Relaxed structures: InGa3BSb5

In InGa3BSb5, every Sb atom was replaced by As or Bi. Each began in the structure of InGa3BSb5, and the atoms and the lattice relaxed within its symmetry.

InGa3BSb5 (R3m), relaxed in PBEsol (VASP):
{"group": "R3m", "cell": {"a": 4.252, "c": 52.715}, "sites": [["B", "3a", 0, 0, 0.5983], ["Ga", "3a", 0, 0, 0.2044], ["Ga", "3a", 0, 0, 0.8036], ["Ga", "3a", 0, 0, 0.994], ["In", "3a", 0, 0, 0.3978], ["Sb", "3a", 0, 0, 0.1543], ["Sb", "3a", 0, 0, 0.3448], ["Sb", "3a", 0, 0, 0.5551], ["Sb", "3a", 0, 0, 0.7538], ["Sb", "3a", 0, 0, 0.9439]]}

InGa3BAs5 (R3m), relaxed in PBEsol (VASP):
{"group": "R3m", "cell": {"a": 3.942, "c": 48.853}, "sites": [["As", "3a", 0, 0, 0.1546], ["As", "3a", 0, 0, 0.3444], ["As", "3a", 0, 0, 0.5554], ["As", "3a", 0, 0, 0.7543], ["As", "3a", 0, 0, 0.9435], ["B", "3a", 0, 0, 0.5977], ["Ga", "3a", 0, 0, 0.2046], ["Ga", "3a", 0, 0, 0.8039], ["Ga", "3a", 0, 0, 0.9937], ["In", "3a", 0, 0, 0.3979]]}

InGa3BBi5 (R3m), relaxed in PBEsol (VASP):
{"group": "R3m", "cell": {"a": 4.393, "c": 54.838}, "sites": [["B", "3a", 0, 0, 0.4013], ["Bi", "3a", 0, 0, 0.0563], ["Bi", "3a", 0, 0, 0.2461], ["Bi", "3a", 0, 0, 0.4446], ["Bi", "3a", 0, 0, 0.6553], ["Bi", "3a", 0, 0, 0.8454], ["Ga", "3a", 0, 0, 0.0062], ["Ga", "3a", 0, 0, 0.1964], ["Ga", "3a", 0, 0, 0.7956], ["In", "3a", 0, 0, 0.6027]]}

InGa3BBi5 (R3m), held on the lattice of InGa3BSb5, relaxed in r2SCAN (VASP):
{"group": "R3m", "cell": {"a": 4.278, "c": 52.894}, "sites": [["B", "3a", 0, 0, 0.5992], ["Bi", "3a", 0, 0, 0.1545], ["Bi", "3a", 0, 0, 0.3445], ["Bi", "3a", 0, 0, 0.555], ["Bi", "3a", 0, 0, 0.7541], ["Bi", "3a", 0, 0, 0.9437], ["Ga", "3a", 0, 0, 0.2044], ["Ga", "3a", 0, 0, 0.8037], ["Ga", "3a", 0, 0, 0.9937], ["In", "3a", 0, 0, 0.3972]]}

InGa3BBi5 (R3m), held on the lattice of InGa3BSb5, relaxed in PBEsol (VASP):
{"group": "R3m", "cell": {"a": 4.252, "c": 52.715}, "sites": [["B", "3a", 0, 0, 0.5994], ["Bi", "3a", 0, 0, 0.1547], ["Bi", "3a", 0, 0, 0.3443], ["Bi", "3a", 0, 0, 0.5554], ["Bi", "3a", 0, 0, 0.7541], ["Bi", "3a", 0, 0, 0.9434], ["Ga", "3a", 0, 0, 0.2046], ["Ga", "3a", 0, 0, 0.8038], ["Ga", "3a", 0, 0, 0.9934], ["In", "3a", 0, 0, 0.3969]]}
